Relaxed structures: Bi2O2Te

Films of Bi2O2Te with (101) faces were cut to different thicknesses. Each has the bulk's composition, and bare surfaces. Indices refer to the conventional cell of the ordered crystal (I4/mmm). The in-plane lattice was held at the bulk's, and all atoms relaxed.

The (101) surface of Bi2O2Te (I4/mmm), 3.8 Å film, relaxed in r2SCAN (VASP):
5
Lattice="6.9899 0.0133 0 -1.1477 3.8244 0 0 0 15.6332" pbc="T T F"
O 2.161 0.64 6.869
Bi 0.411 2.199 6.914
Te 4.686 3.483 7.817
Bi 3.12 0.928 8.719
O 1.37 2.487 8.764

The (101) surface of Bi2O2Te (I4/mmm), 7.6 Å film, relaxed in r2SCAN (VASP):
10
Lattice="6.9899 0.0133 0 -1.1477 3.8244 0 0 0 19.4189" pbc="T T F"
Bi 0.316 2.171 6.762
O 2.04 0.604 6.936
Te 4.661 3.475 7.69
O 1.12 2.412 8.772
Bi 2.874 0.854 8.888
Bi -0.499 1.926 10.531
O 1.255 0.368 10.647
Te 3.557 3.143 11.729
O 0.335 2.177 12.483
Bi 2.059 0.61 12.657

The (101) surface of Bi2O2Te (I4/mmm), 11.4 Å film, relaxed in r2SCAN (VASP):
15
Lattice="6.9899 0.0133 0 -1.1477 3.8244 0 0 0 23.2046" pbc="T T F"
Bi 0.3 2.166 6.716
O 2.004 0.593 6.932
Te 4.642 3.469 7.678
O 1.065 2.396 8.744
Bi 2.768 0.822 8.933
Bi 6.358 1.9 10.41
O 1.148 0.336 10.645
Te 3.531 3.136 11.602
O 0.071 2.097 12.559
Bi 1.851 0.547 12.794
Bi 5.442 1.625 14.272
O 0.154 0.038 14.461
Te 2.42 2.802 15.527
O 6.205 1.854 16.273
Bi 0.919 0.268 16.488
